Crystal record: GaY5N6 (P3m1)

This crystal was modelled from GaAl5N6 (P3m1; itself made from AlN by substitution) by replacing Al by Y.

Method
PBE: plane-wave DFT (VASP), gave the structure
HSE06@PBE: hybrid DFT (GPAW), at the PBE geometry
PET-MAD-S 1.6: machine-learned potential, relaxed for itself

Computing times, on virtual CPUs of a shared server
Method | k-points | One run
PBE (VASP) | 8×8×2 | not given
HSE06@PBE (GPAW) | 5×5×1 | 4.6 min on 4 CPUs
PET-MAD-S 1.6 | n/a | under 1 s on 1 CPU
One run is the wall time to compute the 12-atom cell from scratch, at fixed geometry with those k-points, plus any analysis of its bands, orbitals and charges, which differs between methods.

The cell's proportions changed by 33% as it relaxed. A machine-learned potential finds that this structure, once disturbed, distorts and gains at least 29 meV per atom. The relaxed crystal lies within 0.1 Å of the higher symmetry P-6m2. In a test of crystals so near a higher symmetry, about one in twenty had stopped over 1 meV per atom short of its minimum.

Properties
Property | Method and value
Band gap (eV) | PBE gives 0.88, HSE06@PBE gives 1.76
Formation energy (eV/atom) | PBE gives −1.324, PET-MAD-S 1.6 gives −1.569
Volume per atom (Å³) | PBE gives 16.47, PET-MAD-S 1.6 gives 16.31
Bulk modulus (GPa) | PET-MAD-S 1.6 gives 127
Harmonic-mean electron mass (m_e) | PBE gives 0.330
Harmonic-mean hole mass (m_e) | PBE gives 0.29

In PBE the gap is direct; the valence edge is mainly N p; the conduction edge is mainly N p and Ga s.

Stability
At 0 K, PET-MAD-S 1.6 finds it unstable, with imaginary vibration in a supercell of 48 atoms (down to 106i cm⁻¹).

Structure
Trigonal, P3m1 (No. 156), with a = 3.977 Å, c = 14.432 Å
N 1b (1/3, 2/3, 0.3126), 1a (0, 0, 0.1426), 1b (1/3, 2/3, 0.6557), 1a (0, 0, 0.4828), 1b (1/3, 2/3, 0.9692), 1a (0, 0, 0.8136)
Y 1b (1/3, 2/3, 0.1426), 1a (0, 0, 0.3137), 1b (1/3, 2/3, 0.4850), 1a (0, 0, 0.6583), 1a (0, 0, 0.9693)
Ga 1b (1/3, 2/3, 0.8146)

Y has 5 N at 2.24 to 2.53 Å; Ga has 5 N at 2.23 to 2.30 Å.